Relaxed structures: Ta3Nb3Co7

In Ta3Nb3Co7, one Ta atom in 12 (16-fold site) was replaced by Sn or W. All runs used one cell of 52 atoms, in which the atoms and the lattice relaxed.

Ta3Nb3Co7 (R3m), relaxed in r2SCAN:
{"group": "R3m", "cell": {"a": 4.833, "c": 25.905}, "sites": [["Co", "3a", 0, 0, 0.9996], ["Co", "9b", 0.0032, 0.5016, 0.5906], ["Co", "9b", 0.169, 0.3381, 0.7426], ["Nb", "3a", 0, 0, 0.5518], ["Nb", "3a", 0, 0, 0.6576], ["Nb", "3a", 0, 0, 0.8356], ["Ta", "3a", 0, 0, 0.1644], ["Ta", "3a", 0, 0, 0.3425], ["Ta", "3a", 0, 0, 0.4489]]}

Ta3Nb3Co7 (R3m), relaxed in PBEsol:
{"group": "R3m", "cell": {"a": 4.807, "c": 25.787}, "sites": [["Co", "3a", 0, 0, 0.9997], ["Co", "9b", 0.002, 0.501, 0.5907], ["Co", "9b", 0.1683, 0.3367, 0.7425], ["Nb", "3a", 0, 0, 0.5516], ["Nb", "3a", 0, 0, 0.6565], ["Nb", "3a", 0, 0, 0.8354], ["Ta", "3a", 0, 0, 0.1647], ["Ta", "3a", 0, 0, 0.3434], ["Ta", "3a", 0, 0, 0.4492]]}

Ta3Nb3Co7 (R3m), relaxed in r2SCAN+SOC:
{"group": "R3m", "cell": {"a": 4.832, "c": 25.899}, "sites": [["Co", "3a", 0, 0, 0.0004], ["Co", "9b", 0.0049, 0.5024, 0.5907], ["Co", "9b", 0.1683, 0.3366, 0.7428], ["Nb", "3a", 0, 0, 0.1645], ["Nb", "3a", 0, 0, 0.3423], ["Nb", "3a", 0, 0, 0.4482], ["Ta", "3a", 0, 0, 0.5511], ["Ta", "3a", 0, 0, 0.6577], ["Ta", "3a", 0, 0, 0.8355]]}

Sn substituting for Ta (16-fold site) in Ta3Nb3Co7 (R3m), 1 in 12, relaxed in r2SCAN:
{"group": "R3m", "cell": {"a": 9.681, "c": 25.91}, "sites": [["Co", "3a", 0, 0, 0.4997], ["Co", "9b", 0.0822, 0.1644, 0.5759], ["Co", "9b", 0.0845, 0.169, 0.7555], ["Co", "9b", 0.1651, 0.0825, 0.4245], ["Co", "9b", 0.1685, 0.0843, 0.2437], ["Co", "9b", 0.1728, 0.3457, 0.8333], ["Co", "18c", 0.0031, 0.2543, 0.9092], ["Co", "18c", 0.0837, 0.4161, 0.7572], ["Nb", "3a", 0, 0, 0.0531], ["Nb", "3a", 0, 0, 0.1586], ["Nb", "3a", 0, 0, 0.336], ["Nb", "9b", 0.0012, 0.5006, 0.0515], ["Nb", "9b", 0.1669, 0.3338, 0.6692], ["Nb", "9b", 0.168, 0.3361, 0.4896], ["Sn", "3a", 0, 0, 0.8429], ["Ta", "3a", 0, 0, 0.6643], ["Ta", "3a", 0, 0, 0.9499], ["Ta", "9b", 0.0006, 0.5003, 0.9487], ["Ta", "9b", 0.0006, 0.5003, 0.6649], ["Ta", "9b", 0.1702, 0.3404, 0.1756]]}

Sn substituting for Ta (16-fold site) in Ta3Nb3Co7 (R3m), 1 in 12, relaxed in PBEsol:
{"group": "R3m", "cell": {"a": 9.63, "c": 25.799}, "sites": [["Co", "3a", 0, 0, 0.9998], ["Co", "9b", 0.0825, 0.1649, 0.076], ["Co", "9b", 0.0844, 0.1688, 0.2556], ["Co", "9b", 0.1657, 0.0828, 0.9245], ["Co", "9b", 0.1678, 0.0839, 0.7436], ["Co", "9b", 0.1726, 0.3452, 0.3333], ["Co", "18c", 0.0025, 0.2539, 0.4092], ["Co", "18c", 0.0834, 0.4162, 0.2572], ["Nb", "3a", 0, 0, 0.5529], ["Nb", "3a", 0, 0, 0.6578], ["Nb", "3a", 0, 0, 0.8359], ["Nb", "9b", 0.001, 0.5005, 0.5513], ["Nb", "9b", 0.167, 0.3339, 0.169], ["Nb", "9b", 0.1678, 0.3357, 0.9887], ["Sn", "3a", 0, 0, 0.3432], ["Ta", "3a", 0, 0, 0.1644], ["Ta", "3a", 0, 0, 0.4501], ["Ta", "9b", 0.0005, 0.5002, 0.449], ["Ta", "9b", 0.0006, 0.5003, 0.1651], ["Ta", "9b", 0.1701, 0.3402, 0.6764]]}

Sn substituting for Ta (16-fold site) in Ta3Nb3Co7 (R3m), 1 in 12, relaxed in r2SCAN+SOC:
{"group": "R3m", "cell": {"a": 9.679, "c": 25.903}, "sites": [["Co", "3a", 0, 0, 0.0003], ["Co", "9b", 0.0124, 0.5062, 0], ["Co", "9b", 0.0825, 0.165, 0.0755], ["Co", "9b", 0.0843, 0.1685, 0.2562], ["Co", "9b", 0.1644, 0.0822, 0.9241], ["Co", "9b", 0.169, 0.0845, 0.7445], ["Co", "18c", 0.001, 0.2505, 0.4096], ["Co", "18c", 0.0821, 0.4122, 0.2574], ["Nb", "3a", 0, 0, 0.1641], ["Nb", "3a", 0, 0, 0.3413], ["Nb", "3a", 0, 0, 0.447], ["Nb", "9b", 0.0005, 0.5002, 0.1642], ["Nb", "9b", 0.0028, 0.5014, 0.3437], ["Nb", "9b", 0.1673, 0.3347, 0.7818], ["Sn", "3a", 0, 0, 0.6571], ["Ta", "3a", 0, 0, 0.5501], ["Ta", "3a", 0, 0, 0.8356], ["Ta", "9b", 0.007, 0.5035, 0.6579], ["Ta", "9b", 0.1669, 0.3338, 0.8846], ["Ta", "9b", 0.1669, 0.3339, 0.1683]]}

W substituting for Ta (16-fold site) in Ta3Nb3Co7 (R3m), 1 in 12, relaxed in r2SCAN:
{"group": "R3m", "cell": {"a": 9.658, "c": 25.885}, "sites": [["Co", "3a", 0, 0, 0.001], ["Co", "9b", 0.0008, 0.5004, 0], ["Co", "9b", 0.0824, 0.1648, 0.0763], ["Co", "9b", 0.0843, 0.1686, 0.2574], ["Co", "9b", 0.1646, 0.0823, 0.9244], ["Co", "9b", 0.1675, 0.0837, 0.7421], ["Co", "18c", 0.0016, 0.2507, 0.4093], ["Co", "18c", 0.0845, 0.4153, 0.2574], ["Nb", "3a", 0, 0, 0.1646], ["Nb", "3a", 0, 0, 0.3418], ["Nb", "3a", 0, 0, 0.448], ["Nb", "9b", 0.0003, 0.5001, 0.1645], ["Nb", "9b", 0.0121, 0.506, 0.3428], ["Nb", "9b", 0.1669, 0.3338, 0.7817], ["Ta", "3a", 0, 0, 0.5516], ["Ta", "3a", 0, 0, 0.8354], ["Ta", "9b", 0.0082, 0.5041, 0.6579], ["Ta", "9b", 0.1668, 0.3336, 0.8846], ["Ta", "9b", 0.1668, 0.3336, 0.169], ["W", "3a", 0, 0, 0.6563]]}

W substituting for Ta (16-fold site) in Ta3Nb3Co7 (R3m), 1 in 12, relaxed in PBEsol:
{"group": "R3m", "cell": {"a": 9.607, "c": 25.77}, "sites": [["Co", "3a", 0, 0, 0.5008], ["Co", "9b", 0.0019, 0.501, 0.5001], ["Co", "9b", 0.0827, 0.1654, 0.5761], ["Co", "9b", 0.084, 0.168, 0.7574], ["Co", "9b", 0.1652, 0.0826, 0.4244], ["Co", "9b", 0.167, 0.0835, 0.2419], ["Co", "18c", 0.001, 0.2503, 0.9093], ["Co", "18c", 0.0843, 0.4158, 0.7575], ["Nb", "3a", 0, 0, 0.6648], ["Nb", "3a", 0, 0, 0.8426], ["Nb", "3a", 0, 0, 0.9482], ["Nb", "9b", 0.0003, 0.5001, 0.6647], ["Nb", "9b", 0.0121, 0.5061, 0.8439], ["Nb", "9b", 0.1669, 0.3339, 0.2819], ["Ta", "3a", 0, 0, 0.0511], ["Ta", "3a", 0, 0, 0.335], ["Ta", "9b", 0.0083, 0.5041, 0.157], ["Ta", "9b", 0.1668, 0.3335, 0.6687], ["Ta", "9b", 0.1668, 0.3336, 0.3843], ["W", "3a", 0, 0, 0.1552]]}

W substituting for Ta (16-fold site) in Ta3Nb3Co7 (R3m), 1 in 12, relaxed in r2SCAN+SOC:
{"group": "R3m", "cell": {"a": 9.654, "c": 25.886}, "sites": [["Co", "3a", 0, 0, 0.501], ["Co", "9b", 0.0013, 0.5006, 0.5], ["Co", "9b", 0.0823, 0.1646, 0.5763], ["Co", "9b", 0.0843, 0.1687, 0.7573], ["Co", "9b", 0.1646, 0.0823, 0.4244], ["Co", "9b", 0.1675, 0.0837, 0.242], ["Co", "18c", 0.0016, 0.2506, 0.9093], ["Co", "18c", 0.0846, 0.4153, 0.7574], ["Nb", "3a", 0, 0, 0.6647], ["Nb", "3a", 0, 0, 0.8416], ["Nb", "3a", 0, 0, 0.9479], ["Nb", "9b", 0.0002, 0.5001, 0.6646], ["Nb", "9b", 0.0125, 0.5062, 0.8429], ["Nb", "9b", 0.1669, 0.3339, 0.2817], ["Ta", "3a", 0, 0, 0.0515], ["Ta", "3a", 0, 0, 0.3353], ["Ta", "9b", 0.0084, 0.5042, 0.1579], ["Ta", "9b", 0.1668, 0.3335, 0.3846], ["Ta", "9b", 0.1668, 0.3336, 0.6689], ["W", "3a", 0, 0, 0.1558]]}
